Relaxed structures: Sn5Ge4Si3

In Sn5Ge4Si3, one Ge atom in 12 (next to 1 Ge and 3 Sn) was replaced by Al or Ga. All runs used one cell of 36 atoms, in which the atoms and the lattice relaxed.

Sn5Ge4Si3 (P3m1), relaxed in vdW-DF3-opt1 (Quantum ESPRESSO):
{"group": "P3m1", "cell": {"a": 4.214, "c": 21.095}, "sites": [["Ge", "1a", 0, 0, 0.3039], ["Ge", "1a", 0, 0, 0.5072], ["Ge", "1b", "1/3", "2/3", 0.0373], ["Ge", "1b", "1/3", "2/3", 0.1549], ["Si", "1a", 0, 0, 0.1881], ["Si", "1a", 0, 0, 0.868], ["Si", "1b", "1/3", "2/3", 0.3373], ["Sn", "1a", 0, 0, 0.632], ["Sn", "1a", 0, 0, 0.9924], ["Sn", "1b", "1/3", "2/3", 0.4619], ["Sn", "1b", "1/3", "2/3", 0.6914], ["Sn", "1b", "1/3", "2/3", 0.8256]]}

Sn5Ge4Si3 (P3m1), relaxed in r2SCAN+D3(BJ) (our DFT code):
{"group": "P3m1", "cell": {"a": 4.199, "c": 20.971}, "sites": [["Ge", "1a", 0, 0, 0.4925], ["Ge", "1a", 0, 0, 0.6959], ["Ge", "1b", "1/3", "2/3", 0.8454], ["Ge", "1b", "1/3", "2/3", 0.9632], ["Si", "1a", 0, 0, 0.1324], ["Si", "1a", 0, 0, 0.8119], ["Si", "1b", "1/3", "2/3", 0.6623], ["Sn", "1a", 0, 0, 0.0081], ["Sn", "1a", 0, 0, 0.3677], ["Sn", "1b", "1/3", "2/3", 0.1744], ["Sn", "1b", "1/3", "2/3", 0.3086], ["Sn", "1b", "1/3", "2/3", 0.5378]]}

Sn5Ge4Si3 (P3m1), relaxed in HSE06 (our DFT code):
{"group": "P3m1", "cell": {"a": 4.214, "c": 20.994}, "sites": [["Ge", "1a", 0, 0, 0.4921], ["Ge", "1a", 0, 0, 0.6956], ["Ge", "1b", "1/3", "2/3", 0.8456], ["Ge", "1b", "1/3", "2/3", 0.9639], ["Si", "1a", 0, 0, 0.133], ["Si", "1a", 0, 0, 0.8119], ["Si", "1b", "1/3", "2/3", 0.6617], ["Sn", "1a", 0, 0, 0.0086], ["Sn", "1a", 0, 0, 0.367], ["Sn", "1b", "1/3", "2/3", 0.1747], ["Sn", "1b", "1/3", "2/3", 0.3089], ["Sn", "1b", "1/3", "2/3", 0.5371]]}

Sn5Ge4Si3 (P3m1), relaxed in LDA (CP2K):
{"group": "P3m1", "cell": {"a": 4.146, "c": 20.646}, "sites": [["Ge", "1a", 0, 0, 0.4919], ["Ge", "1a", 0, 0, 0.6954], ["Ge", "1b", "1/3", "2/3", 0.8455], ["Ge", "1b", "1/3", "2/3", 0.9639], ["Si", "1a", 0, 0, 0.1331], ["Si", "1a", 0, 0, 0.812], ["Si", "1b", "1/3", "2/3", 0.6616], ["Sn", "1a", 0, 0, 0.0084], ["Sn", "1a", 0, 0, 0.3665], ["Sn", "1b", "1/3", "2/3", 0.1753], ["Sn", "1b", "1/3", "2/3", 0.3093], ["Sn", "1b", "1/3", "2/3", 0.537]]}

Al substituting for Ge (next to 1 Ge and 3 Sn) in Sn5Ge4Si3 (P3m1), 1 in 12, relaxed in r2SCAN (our DFT code):
{"group": "P31m", "cell": {"a": 7.284, "c": 21.096}, "sites": [["Al", "1a", 0, 0, 0.0388], ["Ge", "1a", 0, 0, 0.1562], ["Ge", "2b", "1/3", "2/3", 0.0357], ["Ge", "2b", "1/3", "2/3", 0.1539], ["Ge", "3c", 0, 0.3324, 0.5076], ["Ge", "3c", 0, 0.335, 0.3043], ["Si", "1a", 0, 0, 0.3372], ["Si", "2b", "1/3", "2/3", 0.3385], ["Si", "3c", 0, 0.3323, 0.1889], ["Si", "3c", 0, 0.3363, 0.8674], ["Sn", "1a", 0, 0, 0.4615], ["Sn", "1a", 0, 0, 0.6929], ["Sn", "1a", 0, 0, 0.8274], ["Sn", "2b", "1/3", "2/3", 0.4627], ["Sn", "2b", "1/3", "2/3", 0.6905], ["Sn", "2b", "1/3", "2/3", 0.8245], ["Sn", "3c", 0, 0.3312, 0.632], ["Sn", "3c", 0, 0.3322, 0.9912]]}

Al substituting for Ge (next to 1 Ge and 3 Sn) in Sn5Ge4Si3 (P3m1), 1 in 12, relaxed in PBEsol (our DFT code):
{"group": "P31m", "cell": {"a": 7.259, "c": 21.033}, "sites": [["Al", "1a", 0, 0, 0.0395], ["Ge", "1a", 0, 0, 0.1567], ["Ge", "2b", "1/3", "2/3", 0.0363], ["Ge", "2b", "1/3", "2/3", 0.1544], ["Ge", "3c", 0, 0.332, 0.5074], ["Ge", "3c", 0, 0.3353, 0.3043], ["Si", "1a", 0, 0, 0.3364], ["Si", "2b", "1/3", "2/3", 0.3382], ["Si", "3c", 0, 0.3327, 0.1886], ["Si", "3c", 0, 0.3366, 0.8677], ["Sn", "1a", 0, 0, 0.4606], ["Sn", "1a", 0, 0, 0.6937], ["Sn", "1a", 0, 0, 0.8278], ["Sn", "2b", "1/3", "2/3", 0.4623], ["Sn", "2b", "1/3", "2/3", 0.6907], ["Sn", "2b", "1/3", "2/3", 0.8243], ["Sn", "3c", 0, 0.3304, 0.6318], ["Sn", "3c", 0, 0.3321, 0.9912]]}

Al substituting for Ge (next to 1 Ge and 3 Sn) in Sn5Ge4Si3 (P3m1), 1 in 12, relaxed in vdW-DF3-opt1 (Quantum ESPRESSO):
{"group": "P31m", "cell": {"a": 7.292, "c": 21.164}, "sites": [["Al", "1a", 0, 0, 0.0401], ["Ge", "1a", 0, 0, 0.1569], ["Ge", "2b", "1/3", "2/3", 0.0368], ["Ge", "2b", "1/3", "2/3", 0.1545], ["Ge", "3c", 0, 0.332, 0.5071], ["Ge", "3c", 0, 0.3352, 0.3041], ["Si", "1a", 0, 0, 0.3361], ["Si", "2b", "1/3", "2/3", 0.3378], ["Si", "3c", 0, 0.3325, 0.1886], ["Si", "3c", 0, 0.3368, 0.8681], ["Sn", "1a", 0, 0, 0.4604], ["Sn", "1a", 0, 0, 0.6938], ["Sn", "1a", 0, 0, 0.8279], ["Sn", "2b", "1/3", "2/3", 0.4621], ["Sn", "2b", "1/3", "2/3", 0.6906], ["Sn", "2b", "1/3", "2/3", 0.8243], ["Sn", "3c", 0, 0.3304, 0.6313], ["Sn", "3c", 0, 0.3325, 0.9917]]}

Al substituting for Ge (next to 1 Ge and 3 Sn) in Sn5Ge4Si3 (P3m1), 1 in 12, relaxed in r2SCAN+D3(BJ) (our DFT code):
{"group": "P31m", "cell": {"a": 7.255, "c": 21.024}, "sites": [["Al", "1a", 0, 0, 0.0388], ["Ge", "1a", 0, 0, 0.1561], ["Ge", "2b", "1/3", "2/3", 0.0356], ["Ge", "2b", "1/3", "2/3", 0.1537], ["Ge", "3c", 0, 0.3323, 0.5078], ["Ge", "3c", 0, 0.335, 0.3043], ["Si", "1a", 0, 0, 0.3373], ["Si", "2b", "1/3", "2/3", 0.3386], ["Si", "3c", 0, 0.3322, 0.1889], ["Si", "3c", 0, 0.3363, 0.8674], ["Sn", "1a", 0, 0, 0.4616], ["Sn", "1a", 0, 0, 0.6931], ["Sn", "1a", 0, 0, 0.8273], ["Sn", "2b", "1/3", "2/3", 0.4629], ["Sn", "2b", "1/3", "2/3", 0.6907], ["Sn", "2b", "1/3", "2/3", 0.8244], ["Sn", "3c", 0, 0.3311, 0.632], ["Sn", "3c", 0, 0.332, 0.991]]}

Al substituting for Ge (next to 1 Ge and 3 Sn) in Sn5Ge4Si3 (P3m1), 1 in 12, relaxed in LDA (CP2K):
{"group": "P31m", "cell": {"a": 7.167, "c": 20.696}, "sites": [["Al", "1a", 0, 0, 0.0382], ["Ge", "1a", 0, 0, 0.1562], ["Ge", "2b", "1/3", "2/3", 0.0349], ["Ge", "2b", "1/3", "2/3", 0.1537], ["Ge", "3c", 0, 0.3324, 0.5083], ["Ge", "3c", 0, 0.3351, 0.3049], ["Si", "1a", 0, 0, 0.3378], ["Si", "2b", "1/3", "2/3", 0.3393], ["Si", "3c", 0, 0.3326, 0.1887], ["Si", "3c", 0, 0.3361, 0.8666], ["Sn", "1a", 0, 0, 0.4624], ["Sn", "1a", 0, 0, 0.6921], ["Sn", "1a", 0, 0, 0.8262], ["Sn", "2b", "1/3", "2/3", 0.4637], ["Sn", "2b", "1/3", "2/3", 0.6899], ["Sn", "2b", "1/3", "2/3", 0.8236], ["Sn", "3c", 0, 0.3315, 0.6331], ["Sn", "3c", 0, 0.3322, 0.9907]]}

Ga substituting for Ge (next to 1 Ge and 3 Sn) in Sn5Ge4Si3 (P3m1), 1 in 12, relaxed in r2SCAN (our DFT code):
{"group": "P31m", "cell": {"a": 7.279, "c": 21.069}, "sites": [["Ga", "1a", 0, 0, 0.0384], ["Ge", "1a", 0, 0, 0.1546], ["Ge", "2b", "1/3", "2/3", 0.0358], ["Ge", "2b", "1/3", "2/3", 0.1539], ["Ge", "3c", 0, 0.3327, 0.5076], ["Ge", "3c", 0, 0.3345, 0.304], ["Si", "1a", 0, 0, 0.3372], ["Si", "2b", "1/3", "2/3", 0.3381], ["Si", "3c", 0, 0.3321, 0.1885], ["Si", "3c", 0, 0.3353, 0.8678], ["Sn", "1a", 0, 0, 0.4616], ["Sn", "1a", 0, 0, 0.6926], ["Sn", "1a", 0, 0, 0.827], ["Sn", "2b", "1/3", "2/3", 0.4625], ["Sn", "2b", "1/3", "2/3", 0.691], ["Sn", "2b", "1/3", "2/3", 0.8252], ["Sn", "3c", 0, 0.3293, 0.9919], ["Sn", "3c", 0, 0.3319, 0.6321]]}

Ga substituting for Ge (next to 1 Ge and 3 Sn) in Sn5Ge4Si3 (P3m1), 1 in 12, relaxed in PBEsol (our DFT code):
{"group": "P31m", "cell": {"a": 7.254, "c": 20.996}, "sites": [["Ga", "1a", 0, 0, 0.0389], ["Ge", "1a", 0, 0, 0.1551], ["Ge", "2b", "1/3", "2/3", 0.036], ["Ge", "2b", "1/3", "2/3", 0.1542], ["Ge", "3c", 0, 0.3324, 0.5074], ["Ge", "3c", 0, 0.3347, 0.304], ["Si", "1a", 0, 0, 0.3365], ["Si", "2b", "1/3", "2/3", 0.3378], ["Si", "3c", 0, 0.3324, 0.1883], ["Si", "3c", 0, 0.3355, 0.8681], ["Sn", "1a", 0, 0, 0.4609], ["Sn", "1a", 0, 0, 0.6931], ["Sn", "1a", 0, 0, 0.8273], ["Sn", "2b", "1/3", "2/3", 0.4621], ["Sn", "2b", "1/3", "2/3", 0.6912], ["Sn", "2b", "1/3", "2/3", 0.8251], ["Sn", "3c", 0, 0.3289, 0.992], ["Sn", "3c", 0, 0.3315, 0.632]]}

Ga substituting for Ge (next to 1 Ge and 3 Sn) in Sn5Ge4Si3 (P3m1), 1 in 12, relaxed in vdW-DF3-opt1 (Quantum ESPRESSO):
{"group": "P31m", "cell": {"a": 7.286, "c": 21.143}, "sites": [["Ga", "1a", 0, 0, 0.0398], ["Ge", "1a", 0, 0, 0.1553], ["Ge", "2b", "1/3", "2/3", 0.0368], ["Ge", "2b", "1/3", "2/3", 0.1544], ["Ge", "3c", 0, 0.3324, 0.507], ["Ge", "3c", 0, 0.3347, 0.3038], ["Si", "1a", 0, 0, 0.3362], ["Si", "2b", "1/3", "2/3", 0.3374], ["Si", "3c", 0, 0.3324, 0.1882], ["Si", "3c", 0, 0.3356, 0.8685], ["Sn", "1a", 0, 0, 0.4606], ["Sn", "1a", 0, 0, 0.6932], ["Sn", "1a", 0, 0, 0.8273], ["Sn", "2b", "1/3", "2/3", 0.4618], ["Sn", "2b", "1/3", "2/3", 0.6912], ["Sn", "2b", "1/3", "2/3", 0.8251], ["Sn", "3c", 0, 0.3289, 0.9925], ["Sn", "3c", 0, 0.3314, 0.6314]]}

Ga substituting for Ge (next to 1 Ge and 3 Sn) in Sn5Ge4Si3 (P3m1), 1 in 12, relaxed in r2SCAN+D3(BJ) (our DFT code):
{"group": "P31m", "cell": {"a": 7.248, "c": 21.003}, "sites": [["Ga", "1a", 0, 0, 0.0384], ["Ge", "1a", 0, 0, 0.1546], ["Ge", "2b", "1/3", "2/3", 0.0357], ["Ge", "2b", "1/3", "2/3", 0.1538], ["Ge", "3c", 0, 0.3326, 0.5077], ["Ge", "3c", 0, 0.3346, 0.304], ["Si", "1a", 0, 0, 0.3372], ["Si", "2b", "1/3", "2/3", 0.3382], ["Si", "3c", 0, 0.332, 0.1884], ["Si", "3c", 0, 0.3353, 0.8679], ["Sn", "1a", 0, 0, 0.4616], ["Sn", "1a", 0, 0, 0.6929], ["Sn", "1a", 0, 0, 0.8271], ["Sn", "2b", "1/3", "2/3", 0.4625], ["Sn", "2b", "1/3", "2/3", 0.6912], ["Sn", "2b", "1/3", "2/3", 0.8252], ["Sn", "3c", 0, 0.3292, 0.9918], ["Sn", "3c", 0, 0.3318, 0.632]]}

Ga substituting for Ge (next to 1 Ge and 3 Sn) in Sn5Ge4Si3 (P3m1), 1 in 12, relaxed in LDA (CP2K):
{"group": "P31m", "cell": {"a": 7.161, "c": 20.675}, "sites": [["Ga", "1a", 0, 0, 0.0378], ["Ge", "1a", 0, 0, 0.1547], ["Ge", "2b", "1/3", "2/3", 0.0349], ["Ge", "2b", "1/3", "2/3", 0.1536], ["Ge", "3c", 0, 0.3326, 0.5083], ["Ge", "3c", 0, 0.3347, 0.3046], ["Si", "1a", 0, 0, 0.3378], ["Si", "2b", "1/3", "2/3", 0.3389], ["Si", "3c", 0, 0.3323, 0.1883], ["Si", "3c", 0, 0.3352, 0.867], ["Sn", "1a", 0, 0, 0.4625], ["Sn", "1a", 0, 0, 0.6919], ["Sn", "1a", 0, 0, 0.8259], ["Sn", "2b", "1/3", "2/3", 0.4635], ["Sn", "2b", "1/3", "2/3", 0.6904], ["Sn", "2b", "1/3", "2/3", 0.8243], ["Sn", "3c", 0, 0.3293, 0.9914], ["Sn", "3c", 0, 0.3321, 0.6332]]}
